Crystal record: CdCuF4 (P4/mmm)

CdCuF4 was built from CdCoF4 (I4/mcm; itself made from CdCuF4 by substitution) by replacing Co by Cu.

Structure relaxed by LDA in the program Quantum ESPRESSO. Relaxed separately: the machine-learned potential MACE-MPA-0.

Computing times, on virtual CPUs of a shared server
Method | k-points | One run
LDA (Quantum ESPRESSO) | 8×8×8 | 2.8 min on 16 CPUs
r2SCAN (VASP) | 8×8×8 | not given
MACE-MPA-0 | n/a | under 1 s on 1 CPU
One run is the wall time to compute the 12-atom cell from scratch, at fixed geometry with those k-points, plus any analysis of its bands, orbitals and charges, which differs between methods.

A machine-learned potential finds that this structure, once disturbed, distorts and gains at least 172 meV per atom. LDA often misses the gap of magnetic compounds like this one. Bulk CdCuF4 was computed with one antiparallel order, which can lower its symmetry. At its relaxed geometry under LDA, the parallel order ends about 95 meV per magnetic atom lower, so the moment, gap and stability given are not the ground state's.

Property | LDA | MACE-MPA-0
Formation energy (eV/atom) | −1.822 | n/a
Volume per atom (Å³) | 11.09 | 12.27

It has no band gap in LDA. Local-orbital PBE in the program CP2K disagrees on the band gap, giving 1.72 eV.

At 0 K, MACE-MPA-0 finds it unstable, with imaginary vibration at the zone centre (down to 225i cm⁻¹).

data_CdCuF4
_symmetry_space_group_name_H-M 'P4/mmm'
_symmetry_Int_Tables_number 123
_cell_length_a 3.593
_cell_length_b 3.593
_cell_length_c 5.157
_cell_angle_alpha 90
_cell_angle_beta 90
_cell_angle_gamma 90
loop_
_atom_site_label
_atom_site_fract_x
_atom_site_fract_y
_atom_site_fract_z
F1 0 0.5 0.2319
Cu1 0.5 0.5 0
Cd1 0 0 0.5

Cd has 8 F at 2.27 Å; Cu has 8 F at 2.16 Å.